Relaxed structures: Mo6IrPt

One point defect at a time was put into Mo6IrPt: Mo vacancy; Ir vacancy; Ir-on-Pt antisite. The perfect cell has 32 atoms. Its lattice was held, and the atoms relaxed.

A neutral Mo vacancy in Mo6IrPt (Pm-3), 32-atom cell, relaxed in r2SCAN (VASP):
{"group": "Imm2", "cell": {"a": 9.966, "b": 9.966, "c": 9.966}, "sites": [["Ir", "4d", 0, 0.2489, 0.009], ["Ir", "4d", 0, 0.2578, 0.4989], ["Mo", "2a", 0, 0, 0.3656], ["Mo", "2a", 0, 0, 0.6228], ["Mo", "2a", 0, 0, 0.8909], ["Mo", "2b", 0, 0.5, 0.1234], ["Mo", "2b", 0, 0.5, 0.3765], ["Mo", "2b", 0, 0.5, 0.6227], ["Mo", "2b", 0, 0.5, 0.8772], ["Mo", "8e", 0.1222, 0.2471, 0.7521], ["Mo", "8e", 0.1226, 0.2455, 0.2471], ["Mo", "8e", 0.244, 0.1253, 0.0008], ["Mo", "8e", 0.2444, 0.1246, 0.4981], ["Pt", "4c", 0.2451, 0.5, 0.252], ["Pt", "4c", 0.2494, 0, 0.242]]}

A neutral Ir vacancy in Mo6IrPt (Pm-3), 32-atom cell, relaxed in r2SCAN (VASP):
{"group": "Im-3", "cell": {"a": 9.966}, "sites": [["Ir", "6b", 0, 0, 0.5], ["Mo", "24g", 0, 0.2431, 0.1212], ["Mo", "24g", 0, 0.2527, 0.3761], ["Pt", "8c", 0.25, 0.25, 0.25]]}

A neutral Ir-on-Pt antisite in Mo6IrPt (Pm-3), 32-atom cell, relaxed in r2SCAN (VASP):
{"group": "Im-3", "cell": {"a": 9.966}, "sites": [["Ir", "2a", 0, 0, 0], ["Ir", "8c", 0.25, 0.25, 0.25], ["Mo", "24g", 0, 0.1257, 0.2492], ["Mo", "24g", 0, 0.3738, 0.2499], ["Pt", "6b", 0, 0, 0.5]]}

A neutral Ir-on-Pt antisite in Mo6IrPt (Pm-3), 32-atom cell, relaxed in PBEsol (VASP):
{"group": "Im-3", "cell": {"a": 9.902}, "sites": [["Ir", "2a", 0, 0, 0], ["Ir", "8c", 0.25, 0.25, 0.25], ["Mo", "24g", 0, 0.1254, 0.2492], ["Mo", "24g", 0, 0.3741, 0.2499], ["Pt", "6b", 0, 0, 0.5]]}
